Relaxed structures: CsTaP2O8

In CsTaP2O8, one P atom in 6 was replaced by Si or Ge. All runs used one cell of 36 atoms, in which the atoms and the lattice relaxed.

CsTaP2O8 (C2/m), relaxed in HSE06:
{"group": "C2/m", "cell": {"a": 8.855, "b": 5.232, "c": 9.048, "beta": 92.31}, "sites": [["Cs", "2a", 0, 0, 0], ["O", "4i", 0.1766, 0.5, 0.1499], ["O", "4i", 0.2017, 0, 0.5916], ["O", "8j", 0.0596, 0.2635, 0.3592], ["P", "4i", 0.1505, 0.5, 0.3098], ["Ta", "2c", 0, 0, 0.5]]}

Si substituting for P in CsTaP2O8 (C2/m), 1 in 6, spin-polarized, relaxed in HSE06:
36
Lattice="-8.9275 0 -0.1189 0.3984 0 -8.9473 4.4638 -7.9099 0.0595" pbc="T T T"
Cs -3.972 -2.771 -8.954
Cs 0.491 -5.139 -8.894
Cs 0.216 0 -8.903
O -2.51 -5.303 -7.678
O -6.974 -2.607 -7.737
O -2.641 0 -7.69
P -2.814 -5.277 -6.231
P 1.65 -2.632 -6.172
P -2.861 0 -6.228
O -3.65 -6.51 -5.787
O -3.64 -4.028 -5.824
O 0.824 -3.882 -5.765
O -3.67 -1.239 -5.753
O 0.794 -6.671 -5.694
O 0.814 -1.4 -5.727
O -6.007 -2.646 -5.395
O -1.546 0 -5.41
O -1.543 -5.264 -5.335
Ta 0.202 -5.252 -4.468
Ta -4.262 -2.658 -4.527
Ta 0.192 0 -4.49
O -2.509 -2.683 -3.693
O -7.058 0 -3.719
O 1.955 -5.227 -3.634
O -4.931 -6.547 -3.292
O -4.836 -4.075 -3.3
O -0.386 -6.562 -3.162
O -0.372 -3.835 -3.24
O -0.467 -1.363 -3.233
O -4.849 -1.347 -3.221
P -5.707 -5.28 -2.859
Si -5.662 0 -2.928
P -1.243 -2.63 -2.799
O -1.534 -2.646 -1.35
O 2.93 -5.264 -1.291
O -5.931 0 -1.277

Si substituting for P in CsTaP2O8 (C2/m), 1 in 6, spin-polarized, relaxed in PBEsol:
36
Lattice="-8.8758 0 -0.0759 0.4378 0 -8.7612 4.4379 -7.9259 0.038" pbc="T T T"
Cs -3.979 -2.691 -8.775
Cs 0.391 0 -8.75
Cs 0.459 -5.235 -8.737
O -2.468 -5.32 -7.576
O -6.906 -2.606 -7.614
O -2.532 0 -7.568
P -2.808 -5.289 -6.126
P 1.63 -2.637 -6.088
P -2.826 0 -6.105
O -3.657 -6.528 -5.691
O -3.655 -4.036 -5.741
O 0.783 -3.889 -5.703
O 0.781 -1.398 -5.653
O -3.675 -1.243 -5.683
O 0.763 -6.682 -5.645
O -1.554 -5.267 -5.189
O -5.991 -2.659 -5.227
O -1.559 0 -5.208
Ta 0.218 -5.263 -4.377
Ta -4.22 -2.663 -4.415
Ta -8.643 0 -4.449
O -2.425 -2.688 -3.666
O 2.012 -5.237 -3.628
O -6.948 0 -3.626
O -4.826 -6.553 -3.128
O -0.3 -6.597 -3.078
O -4.744 -4.069 -3.149
O -0.306 -3.856 -3.111
O -0.388 -1.373 -3.09
O -4.738 -1.329 -3.116
P -5.639 -5.285 -2.738
P -1.201 -2.641 -2.7
Si -5.589 0 -2.723
O -1.559 -2.668 -1.255
O 2.879 -5.258 -1.217
O -5.876 0 -1.132

Si substituting for P in CsTaP2O8 (C2/m), 1 in 6, spin-polarized, relaxed in r2SCAN:
36
Lattice="-8.8136 0 -0.0317 0.4786 0 -8.7848 4.4068 -7.9295 0.0158" pbc="T T T"
Cs -3.867 -2.745 -8.762
Cs 0.329 0 -8.755
Cs 0.54 -5.184 -8.746
O -6.813 -2.605 -7.554
O -2.406 -5.324 -7.539
O -2.521 0 -7.549
P -2.779 -5.293 -6.106
P 1.628 -2.636 -6.091
P -2.823 0 -6.101
O 0.743 -6.689 -5.656
O -3.642 -6.524 -5.697
O -3.626 -4.039 -5.741
O 0.781 -3.89 -5.725
O 0.765 -1.406 -5.681
O -3.664 -1.24 -5.672
O -5.963 -2.654 -5.156
O -1.564 0 -5.196
O -1.556 -5.275 -5.141
Ta 0.244 -5.263 -4.389
Ta -4.162 -2.667 -4.405
Ta 0.236 0 -4.398
O 2.057 -5.249 -3.683
O -2.35 -2.681 -3.698
O -6.839 0 -3.667
O -4.743 -6.562 -3.107
O -4.654 -4.085 -3.133
O -0.247 -3.845 -3.117
O -0.336 -1.368 -3.091
O -4.661 -1.348 -3.057
O -0.255 -6.582 -3.041
Si -5.49 0 -2.789
P -5.552 -5.292 -2.734
P -1.145 -2.638 -2.718
O 2.883 -5.264 -1.272
O -1.524 -2.666 -1.288
O -5.829 0 -1.165

Ge substituting for P in CsTaP2O8 (C2/m), 1 in 6, spin-polarized, relaxed in HSE06:
36
Lattice="-8.9713 0 -0.0402 0.4785 0 -8.8998 4.4856 -7.9457 0.0201" pbc="T T T"
Cs 0.541 -5.094 -8.861
Cs -3.944 -2.852 -8.882
Cs 0.224 0 -8.84
O -2.672 0 -7.665
O -2.485 -5.384 -7.613
O -6.971 -2.561 -7.633
P -2.788 -5.322 -6.168
P -2.863 0 -6.197
P 1.698 -2.624 -6.148
O -3.618 -4.062 -5.8
O 0.868 -3.883 -5.78
O 0.828 -6.702 -5.687
O -3.626 -6.543 -5.69
O 0.86 -1.403 -5.67
O -3.657 -1.244 -5.707
O -1.523 0 -5.415
O -1.511 -5.292 -5.275
O -5.996 -2.653 -5.295
Ta 0.267 -5.257 -4.465
Ta -4.218 -2.689 -4.485
Ta 0.196 0 -4.457
O 2.047 -5.189 -3.705
O -2.439 -2.756 -3.725
O -7.13 0 -3.551
O -4.76 -4.126 -3.257
O -4.965 -6.592 -3.223
O -0.274 -3.82 -3.237
O -0.479 -1.354 -3.203
O -0.217 -6.523 -3.094
O -4.703 -1.422 -3.114
P -5.689 -5.286 -2.819
P -1.203 -2.66 -2.799
Ge -5.603 0 -2.771
O -1.525 -2.699 -1.356
O 2.961 -5.247 -1.336
O -6.017 0 -1.026

Ge substituting for P in CsTaP2O8 (C2/m), 1 in 6, spin-polarized, relaxed in PBEsol:
36
Lattice="-8.8792 0 -0.0366 0.4772 0 -8.7218 4.4396 -7.9674 0.0183" pbc="T T T"
Cs 0.492 -5.222 -8.696
Cs -3.948 -2.746 -8.714
Cs 0.397 0 -8.708
O -2.552 0 -7.565
O -2.435 -5.334 -7.522
O -6.875 -2.634 -7.54
P -2.796 -5.31 -6.071
P 1.643 -2.657 -6.053
P -2.842 0 -6.097
O -3.656 -6.557 -5.674
O -3.648 -4.061 -5.711
O 0.791 -3.907 -5.693
O 0.784 -1.411 -5.655
O -3.679 -1.249 -5.666
O 0.761 -6.718 -5.648
O -1.555 0 -5.226
O -1.551 -5.313 -5.122
O -5.99 -2.655 -5.141
Ta 0.246 -5.316 -4.351
Ta -4.194 -2.652 -4.369
Ta 0.238 0 -4.379
O 2.075 -5.241 -3.691
O -2.364 -2.726 -3.71
O -6.951 0 -3.614
O -4.816 -6.602 -3.108
O -4.674 -4.119 -3.132
O -0.235 -3.849 -3.113
O -0.376 -1.366 -3.09
O -0.181 -6.562 -2.982
O -4.62 -1.406 -3
P -5.603 -5.308 -2.74
P -1.163 -2.659 -2.721
Ge -5.568 0 -2.532
O 2.897 -5.277 -1.261
O -1.543 -2.691 -1.279
O -5.993 0 -0.867

Ge substituting for P in CsTaP2O8 (C2/m), 1 in 6, spin-polarized, relaxed in r2SCAN:
36
Lattice="-8.8387 0 0.05 0.5602 0 -8.7314 4.4193 -7.9695 -0.025" pbc="T T T"
Cs 0.604 -5.137 -8.702
Cs -3.815 -2.833 -8.677
Cs 0.337 0 -8.688
O -2.367 -5.391 -7.462
O -2.568 0 -7.53
O -6.786 -2.578 -7.437
P 1.675 -2.634 -6.057
P -2.836 0 -6.071
P -2.745 -5.335 -6.032
O -3.595 -4.076 -5.695
O 0.824 -3.893 -5.72
O 0.764 -6.723 -5.647
O -3.613 -6.559 -5.606
O 0.807 -1.411 -5.631
O -3.655 -1.246 -5.622
O -1.541 0 -5.209
O -1.519 -5.313 -5.065
O -5.939 -2.657 -5.04
Ta 0.309 -5.276 -4.373
Ta 0.238 0 -4.371
Ta -4.11 -2.693 -4.348
O 2.151 -5.226 -3.759
O -2.268 -2.743 -3.734
O -6.874 0 -3.525
O -4.568 -4.136 -3.08
O -0.148 -3.834 -3.105
O -0.335 -1.358 -3.059
O -4.754 -6.611 -3.034
O -0.068 -6.544 -2.96
O -4.488 -1.425 -2.935
P -5.518 -5.304 -2.692
P -1.099 -2.665 -2.717
Ge -5.406 0 -2.629
O 2.904 -5.255 -1.322
O -1.515 -2.714 -1.297
O -5.948 0 -0.927
